Relaxed structures: Ag2FeSnS4

In Ag2FeSnS4, one Sn atom in 4 was replaced by Al, Ge or Bi. All runs used one cell of 32 atoms, in which the atoms and the lattice relaxed.

Ag2FeSnS4 (Fmm2), spin-polarized, relaxed in PBEsol:
{"group": "Fmm2", "cell": {"a": 7.752, "b": 7.768, "c": 11.588}, "sites": [["Ag", "8b", 0.25, 0.25, 0.2497], ["Fe", "4a", 0, 0, 0.0004], ["S", "8c", 0, 0.2308, 0.8839], ["S", "8d", 0.232, 0, 0.1165], ["Sn", "4a", 0, 0, 0.4995]]}

Al substituting for Sn in Ag2FeSnS4 (Fmm2), 1 in 4, spin-polarized, relaxed in PBEsol:
{"group": "Imm2", "cell": {"a": 7.684, "b": 15.387, "c": 11.607}, "sites": [["Ag", "8e", 0.2392, 0.1238, 0.7457], ["Ag", "8e", 0.249, 0.3788, 0.7541], ["Al", "2a", 0, 0, 0.4976], ["Fe", "2a", 0, 0, 0.0019], ["Fe", "2b", 0, 0.5, 0.9997], ["Fe", "4d", 0, 0.2484, 0.4998], ["S", "4c", 0.2309, 0, 0.8841], ["S", "4c", 0.2479, 0.5, 0.8935], ["S", "4d", 0, 0.1158, 0.1184], ["S", "4d", 0, 0.1245, 0.6041], ["S", "4d", 0, 0.3647, 0.6178], ["S", "4d", 0, 0.3846, 0.1182], ["S", "8e", 0.2324, 0.2516, 0.3817], ["Sn", "2b", 0, 0.5, 0.5015], ["Sn", "4d", 0, 0.2501, 0.0008]]}

Ge substituting for Sn in Ag2FeSnS4 (Fmm2), 1 in 4, spin-polarized, relaxed in PBEsol:
{"group": "Imm2", "cell": {"a": 7.688, "b": 15.363, "c": 11.619}, "sites": [["Ag", "8e", 0.2419, 0.1226, 0.746], ["Ag", "8e", 0.2486, 0.3769, 0.7536], ["Fe", "2a", 0, 0, 0.0027], ["Fe", "2b", 0, 0.5, 0.0016], ["Fe", "4d", 0, 0.248, 0.4983], ["Ge", "2a", 0, 0, 0.4975], ["S", "4c", 0.23, 0, 0.8854], ["S", "4c", 0.2455, 0.5, 0.8919], ["S", "4d", 0, 0.116, 0.1189], ["S", "4d", 0, 0.1252, 0.6052], ["S", "4d", 0, 0.3639, 0.6178], ["S", "4d", 0, 0.3834, 0.1172], ["S", "8e", 0.2327, 0.2526, 0.3821], ["Sn", "2b", 0, 0.5, 0.5017], ["Sn", "4d", 0, 0.2492, 0.0002]]}

Bi substituting for Sn in Ag2FeSnS4 (Fmm2), 1 in 4, spin-polarized, relaxed in PBEsol:
{"group": "Imm2", "cell": {"a": 7.795, "b": 15.763, "c": 11.511}, "sites": [["Ag", "8e", 0.2452, 0.373, 0.2518], ["Ag", "8e", 0.2473, 0.1244, 0.2488], ["Bi", "2a", 0, 0, 0.5132], ["Fe", "2a", 0, 0, 0.9981], ["Fe", "2b", 0, 0.5, 0.997], ["Fe", "4d", 0, 0.2544, 0.5022], ["S", "4c", 0.2235, 0.5, 0.8788], ["S", "4c", 0.2307, 0, 0.8795], ["S", "4d", 0, 0.1153, 0.113], ["S", "4d", 0, 0.1495, 0.6273], ["S", "4d", 0, 0.3699, 0.6152], ["S", "4d", 0, 0.386, 0.1149], ["S", "8e", 0.2282, 0.2476, 0.3835], ["Sn", "2b", 0, 0.5, 0.4958], ["Sn", "4d", 0, 0.251, 0.999]]}
